Relaxed structures: Sc4PSeS2

In Sc4PSeS2, a fraction x of the Se atoms was replaced by Te. Every composition used one cell of 16 atoms with 2 of these sites, and the atoms and the lattice relaxed.

Sc4PSeS2 (Imma), relaxed in r2SCAN (VASP):
{"group": "Imma", "cell": {"a": 7.495, "b": 10.64, "c": 7.543}, "sites": [["P", "4d", 0.25, 0.25, 0.75], ["S", "4b", 0, 0, 0.5], ["S", "4c", 0.25, 0.25, 0.25], ["Sc", "4e", 0, 0.25, 0.5108], ["Sc", "4e", 0, 0.25, 0.9877], ["Sc", "8g", 0.25, 0.0078, 0.75], ["Se", "4a", 0, 0, 0]]}

Sc4PSeS2 (Imma), relaxed in PBEsol (VASP):
{"group": "Imma", "cell": {"a": 7.403, "b": 10.502, "c": 7.444}, "sites": [["P", "4d", 0.25, 0.25, 0.75], ["S", "4b", 0, 0, 0.5], ["S", "4c", 0.25, 0.25, 0.25], ["Sc", "4e", 0, 0.25, 0.5085], ["Sc", "4e", 0, 0.25, 0.9902], ["Sc", "8g", 0.25, 0.0061, 0.75], ["Se", "4a", 0, 0, 0]]}

Sc8P2TeSeS4 (C2/m), relaxed in PBEsol (VASP):
{"group": "C2/m", "cell": {"a": 12.963, "b": 7.499, "c": 7.52, "beta": 124.96}, "sites": [["P", "4e", 0.25, 0.25, 0], ["S", "2b", 0, 0.5, 0], ["S", "2c", 0, 0, 0.5], ["S", "4f", 0.25, 0.25, 0.5], ["Sc", "4i", 0.2404, 0, 0.2307], ["Sc", "4i", 0.2499, 0, 0.7585], ["Sc", "8j", 0.006, 0.2394, 0.7663], ["Se", "2a", 0, 0, 0], ["Te", "2d", 0, 0.5, 0.5]]}

Sc4PTeS2 (Imma), relaxed in PBEsol (VASP):
{"group": "Imma", "cell": {"a": 7.578, "b": 10.78, "c": 7.641}, "sites": [["P", "4d", 0.25, 0.25, 0.75], ["S", "4b", 0, 0, 0.5], ["S", "4c", 0.25, 0.25, 0.25], ["Sc", "4e", 0, 0.25, 0.5096], ["Sc", "4e", 0, 0.25, 0.9842], ["Sc", "8g", 0.25, 0.01, 0.75], ["Te", "4a", 0, 0, 0]]}
